Crystal record: LaHg5 (P6/mmm)

This crystal was built from LaZn5 (P6/mmm) by replacing Zn by Hg.

How was it computed?
PBEsol: plane-wave DFT (VASP), gave the structure
PET-OMat-S: machine-learned potential, relaxed for itself

Computing times, on virtual CPUs of a shared server
Method | k-points | One run
PBEsol (VASP) | 9×9×10 | not given
r2SCAN (GPAW) | 9×9×10 | 3.6 min on 8 CPUs
PET-OMat-S | n/a | under 1 s on 1 CPU
One run is the wall time to compute the 6-atom cell from scratch, at fixed geometry with those k-points, plus any analysis of its bands, orbitals and charges, which differs between methods.

A machine-learned potential finds that this structure, once disturbed, distorts and gains at least 149 meV per atom. The density of states is a broadened average over interpolated bands, and can be 20% or more from the value at the Fermi level itself.

Where are the atoms?
data_LaHg5
_symmetry_space_group_name_H-M 'P6/mmm'
_symmetry_Int_Tables_number 191
_cell_length_a 5.804
_cell_length_b 5.804
_cell_length_c 5.1
_cell_angle_alpha 90
_cell_angle_beta 90
_cell_angle_gamma 120
loop_
_atom_site_label
_atom_site_fract_x
_atom_site_fract_y
_atom_site_fract_z
Hg1 0 0.5 0.5
Hg2 0.3333 0.6667 0
La1 0 0 0

What does the calculation predict?
Property | Method and value
Formation energy (eV/atom) | PBEsol gives −0.232, PET-OMat-S gives −0.148
Volume per atom (Å³) | PBEsol gives 24.80, PET-OMat-S gives 27.37
Density of states at E_F (states/eV per atom) | PBEsol gives 0.47

It has no band gap in PBEsol.

What is known of its stability?
At 0 K, PET-OMat-S finds it unstable, with imaginary vibration at the zone centre (down to 31i cm⁻¹).